Relaxed structures: Y5RuIn4

One point defect at a time was put into Y5RuIn4: Y vacancy (site 2 of 3); Ru vacancy; In vacancy (12-fold site). The perfect cell has 40 atoms. Its lattice was held, and the atoms relaxed.

Y5RuIn4 (P4/mmm), relaxed in r2SCAN:
{"group": "P4/mmm", "cell": {"a": 3.553, "c": 19.842}, "sites": [["In", "2h", 0.5, 0.5, 0.1052], ["In", "2h", 0.5, 0.5, 0.3137], ["Ru", "1d", 0.5, 0.5, 0.5], ["Y", "1a", 0, 0, 0], ["Y", "2g", 0, 0, 0.2105], ["Y", "2g", 0, 0, 0.419]]}

Y5RuIn4 (P4/mmm), relaxed in PBEsol:
{"group": "P4/mmm", "cell": {"a": 3.485, "c": 19.89}, "sites": [["In", "2h", 0.5, 0.5, 0.1048], ["In", "2h", 0.5, 0.5, 0.3129], ["Ru", "1d", 0.5, 0.5, 0.5], ["Y", "1a", 0, 0, 0], ["Y", "2g", 0, 0, 0.2097], ["Y", "2g", 0, 0, 0.4194]]}

A neutral Y vacancy (site 2 of 3) in Y5RuIn4 (P4/mmm), 40-atom cell, relaxed in r2SCAN (doubtful: the result may have an error that comes from the set-up or the analysis):
{"group": "I4mm", "cell": {"a": 7.107, "c": 39.684}, "sites": [["In", "8c", 0.2256, 0.2256, 0.056], ["In", "8c", 0.2301, 0.2301, 0.1529], ["In", "8c", 0.2314, 0.2314, 0.4496], ["In", "8c", 0.2365, 0.2365, 0.8435], ["Ru", "8c", 0.2496, 0.2496, 0.7481], ["Y", "2a", 0, 0, 0.2104], ["Y", "2a", 0, 0, 0.2916], ["Y", "2a", 0, 0, 0.3911], ["Y", "2a", 0, 0, 0.5079], ["Y", "2a", 0, 0, 0.6045], ["Y", "2a", 0, 0, 0.705], ["Y", "2a", 0, 0, 0.7866], ["Y", "2a", 0, 0, 0.9005], ["Y", "2a", 0, 0, 0.9961], ["Y", "4b", 0, 0.5, 0.003], ["Y", "4b", 0, 0.5, 0.1051], ["Y", "4b", 0, 0.5, 0.207], ["Y", "4b", 0, 0.5, 0.289], ["Y", "4b", 0, 0.5, 0.3962]]}

A neutral Y vacancy (site 2 of 3) in Y5RuIn4 (P4/mmm), 40-atom cell, relaxed in PBEsol (doubtful: the result may have an error that comes from the set-up or the analysis):
{"group": "I4mm", "cell": {"a": 6.969, "c": 39.781}, "sites": [["In", "8c", 0.2278, 0.2278, 0.0558], ["In", "8c", 0.2306, 0.2306, 0.1527], ["In", "8c", 0.2347, 0.2347, 0.4497], ["In", "8c", 0.239, 0.239, 0.8437], ["Ru", "8c", 0.2494, 0.2494, 0.748], ["Y", "2a", 0, 0, 0.2102], ["Y", "2a", 0, 0, 0.2907], ["Y", "2a", 0, 0, 0.3925], ["Y", "2a", 0, 0, 0.507], ["Y", "2a", 0, 0, 0.6045], ["Y", "2a", 0, 0, 0.7057], ["Y", "2a", 0, 0, 0.7871], ["Y", "2a", 0, 0, 0.9], ["Y", "2a", 0, 0, 0.9971], ["Y", "4b", 0, 0.5, 0.0028], ["Y", "4b", 0, 0.5, 0.1049], ["Y", "4b", 0, 0.5, 0.2073], ["Y", "4b", 0, 0.5, 0.2887], ["Y", "4b", 0, 0.5, 0.3965]]}

A neutral Ru vacancy in Y5RuIn4 (P4/mmm), 40-atom cell, relaxed in r2SCAN:
{"group": "I4/mmm", "cell": {"a": 7.107, "c": 39.684}, "sites": [["In", "4e", 0, 0, 0.093], ["In", "4e", 0, 0, 0.1974], ["In", "4e", 0, 0, 0.3024], ["In", "4e", 0, 0, 0.4077], ["In", "8g", 0, 0.5, 0.093], ["In", "8g", 0, 0.5, 0.1973], ["Ru", "2a", 0, 0, 0], ["Ru", "4c", 0, 0.5, 0], ["Y", "8f", 0.25, 0.25, 0.25], ["Y", "16m", 0.2492, 0.2492, 0.0406], ["Y", "16m", 0.2495, 0.2495, 0.3551]]}

A neutral Ru vacancy in Y5RuIn4 (P4/mmm), 40-atom cell, relaxed in PBEsol:
{"group": "I4/mmm", "cell": {"a": 6.969, "c": 39.781}, "sites": [["In", "4e", 0, 0, 0.0933], ["In", "4e", 0, 0, 0.1976], ["In", "4e", 0, 0, 0.3024], ["In", "4e", 0, 0, 0.4075], ["In", "8g", 0, 0.5, 0.0933], ["In", "8g", 0, 0.5, 0.1975], ["Ru", "2a", 0, 0, 0], ["Ru", "4c", 0, 0.5, 0], ["Y", "8f", 0.25, 0.25, 0.25], ["Y", "16m", 0.2493, 0.2493, 0.0404], ["Y", "16m", 0.2494, 0.2494, 0.3549]]}

A neutral In vacancy (12-fold site) in Y5RuIn4 (P4/mmm), 40-atom cell, relaxed in r2SCAN (doubtful: the result may have an error that comes from the set-up or the analysis):
{"group": "I4mm", "cell": {"a": 7.107, "c": 39.684}, "sites": [["In", "2a", 0, 0, 0.0944], ["In", "2a", 0, 0, 0.201], ["In", "2a", 0, 0, 0.403], ["In", "2a", 0, 0, 0.5938], ["In", "2a", 0, 0, 0.6996], ["In", "2a", 0, 0, 0.8034], ["In", "2a", 0, 0, 0.9048], ["In", "4b", 0, 0.5, 0.0937], ["In", "4b", 0, 0.5, 0.1994], ["In", "4b", 0, 0.5, 0.3028], ["In", "4b", 0, 0.5, 0.4049], ["Ru", "2a", 0, 0, 0.4996], ["Ru", "2a", 0, 0, 0.9986], ["Ru", "4b", 0, 0.5, 0.499], ["Y", "8c", 0.2463, 0.2463, 0.3533], ["Y", "8c", 0.2478, 0.2478, 0.2524], ["Y", "8c", 0.2489, 0.2489, 0.4582], ["Y", "8c", 0.2493, 0.2493, 0.0398], ["Y", "8c", 0.2495, 0.2495, 0.1463]]}

A neutral In vacancy (12-fold site) in Y5RuIn4 (P4/mmm), 40-atom cell, relaxed in PBEsol (doubtful: the result may have an error that comes from the set-up or the analysis):
{"group": "I4mm", "cell": {"a": 6.969, "c": 39.781}, "sites": [["In", "2a", 0, 0, 0.0947], ["In", "2a", 0, 0, 0.2009], ["In", "2a", 0, 0, 0.403], ["In", "2a", 0, 0, 0.594], ["In", "2a", 0, 0, 0.6999], ["In", "2a", 0, 0, 0.8032], ["In", "2a", 0, 0, 0.9044], ["In", "4b", 0, 0.5, 0.0942], ["In", "4b", 0, 0.5, 0.1998], ["In", "4b", 0, 0.5, 0.3026], ["In", "4b", 0, 0.5, 0.4044], ["Ru", "2a", 0, 0, 0.4995], ["Ru", "2a", 0, 0, 0.9985], ["Ru", "4b", 0, 0.5, 0.4989], ["Y", "8c", 0.2457, 0.2457, 0.3527], ["Y", "8c", 0.247, 0.247, 0.2526], ["Y", "8c", 0.2491, 0.2491, 0.4583], ["Y", "8c", 0.2493, 0.2493, 0.0395], ["Y", "8c", 0.2499, 0.2499, 0.1469]]}
